Relaxed structures: VMoN2

One point defect at a time was put into VMoN2: V vacancy; Mo vacancy; V-on-Mo antisite. The perfect cell has 32 atoms. Its lattice was held, and the atoms relaxed.

VMoN2 (P63/mmc), relaxed in PBE:
{"group": "P6_3/mmc", "cell": {"a": 2.794, "c": 11.033}, "sites": [["Mo", "2a", 0, 0, 0], ["N", "4f", "1/3", "2/3", 0.1333], ["V", "2b", 0, 0, 0.25]]}

A neutral V vacancy in VMoN2 (P63/mmc), 32-atom cell, spin-polarized, relaxed in PBE:
{"group": "P-6m2", "cell": {"a": 5.587, "c": 11.033}, "sites": [["Mo", "2g", 0, 0, 0.2366], ["Mo", "6n", 0.5022, 0.0045, 0.2502], ["N", "2h", "1/3", "2/3", 0.3823], ["N", "2i", "2/3", "1/3", 0.1135], ["N", "6n", 0.1712, 0.3425, 0.1224], ["N", "6n", 0.3329, 0.1664, 0.3843], ["V", "1b", 0, 0, 0.5], ["V", "3j", 0.0104, 0.5052, 0], ["V", "3k", 0.5007, 0.0014, 0.5]]}

A neutral Mo vacancy in VMoN2 (P63/mmc), 32-atom cell, relaxed in PBE:
{"group": "P3m1", "cell": {"a": 5.587, "c": 11.033}, "sites": [["Mo", "1b", "1/3", "2/3", 0.0014], ["Mo", "3d", 0.3324, 0.1662, 0.0007], ["Mo", "3d", 0.348, 0.174, 0.5005], ["N", "1a", 0, 0, 0.1343], ["N", "1a", 0, 0, 0.3706], ["N", "1c", "2/3", "1/3", 0.6361], ["N", "1c", "2/3", "1/3", 0.869], ["N", "3d", 0.0003, 0.5002, 0.1356], ["N", "3d", 0.1629, 0.3259, 0.6319], ["N", "3d", 0.1672, 0.3344, 0.8663], ["N", "3d", 0.5024, 0.0049, 0.3694], ["V", "1b", "1/3", "2/3", 0.2579], ["V", "1b", "1/3", "2/3", 0.7437], ["V", "3d", 0.3289, 0.1644, 0.7489], ["V", "3d", 0.3354, 0.1677, 0.2528]]}

A neutral V-on-Mo antisite in VMoN2 (P63/mmc), 32-atom cell, relaxed in PBE:
{"group": "P-3m1", "cell": {"a": 5.587, "c": 11.033}, "sites": [["Mo", "1a", 0, 0, 0], ["Mo", "3e", 0, 0.5, 0], ["Mo", "3f", 0, 0.5, 0.5], ["N", "2d", "1/3", "2/3", 0.6329], ["N", "2d", "1/3", "2/3", 0.8665], ["N", "6i", 0.1649, 0.3298, 0.3694], ["N", "6i", 0.1665, 0.3331, 0.134], ["V", "1b", 0, 0, 0.5], ["V", "2c", 0, 0, 0.2523], ["V", "6i", 0.0007, 0.5004, 0.2509]]}
